Crystal record: GeSO3 (P21/m)

This crystal was built from PbSO3 (P21/m) by replacing Pb by Ge.

How was it computed?
PBEsol: plane-wave DFT (our DFT code), gave the structure
HSE06@PBE: hybrid DFT (GPAW), at the PBEsol geometry
r2SCAN: meta-GGA DFT (our DFT code), relaxed for itself

Computing times, on virtual CPUs of a shared Intel Xeon (Granite Rapids) server
Method | k-points | One run
PBEsol (our DFT code) | 7×6×5 | 41 s on 1 CPU
r2SCAN (our DFT code) | 7×6×5 | 46 s on 1 CPU
HSE06@PBE (GPAW) | 4×3×3 | not given
One run is the wall time to compute the 10-atom cell from scratch, at fixed geometry with those k-points, plus any analysis of its bands, orbitals and charges, which differs between methods.

The HSE06@PBE k-mesh misses a band edge, which was reached by a step of 0.15 eV along the PBEsol bands. The formation energy's elemental references include the S8 molecule.

What does the calculation predict?
Property | PBEsol | HSE06@PBE | r2SCAN
Band gap (eV) | 3.13 | 4.41 | 3.81
Formation energy (eV/atom) | −1.147 | n/a | −1.117
Volume per atom (Å³) | 15.06 | n/a | 15.93
Harmonic-mean electron mass (m_e) | 0.766 | n/a | 0.888

In PBEsol the valence edge is mainly O p and Ge s; the conduction edge is mainly Ge p and O s. The machine-learned potential SevenNet-0 has no result, as it relaxes the crystal to another structure.

What is known of its stability?
At 0 K, PBEsol finds it unstable against strain, though PBEsol in the program VASP finds no imaginary vibration at the zone centre.

Where are the atoms?
The crystal is monoclinic (P21/m). Its primitive cell in extended XYZ format, in Å:
10
Lattice="4.533 0 -0.1832 0 5.2376 0 -2.097 0 6.4277" pbc="T T T"
O 0.397 0.094 1.857
O 2.039 2.713 4.387
O 2.039 5.144 4.387
O 0.397 2.525 1.857
O 3.277 1.309 0.347
O -0.841 3.928 5.897
S 2.166 3.928 5.343
S 0.27 1.309 0.902
Ge 0.647 1.309 4.799
Ge 1.789 3.928 1.445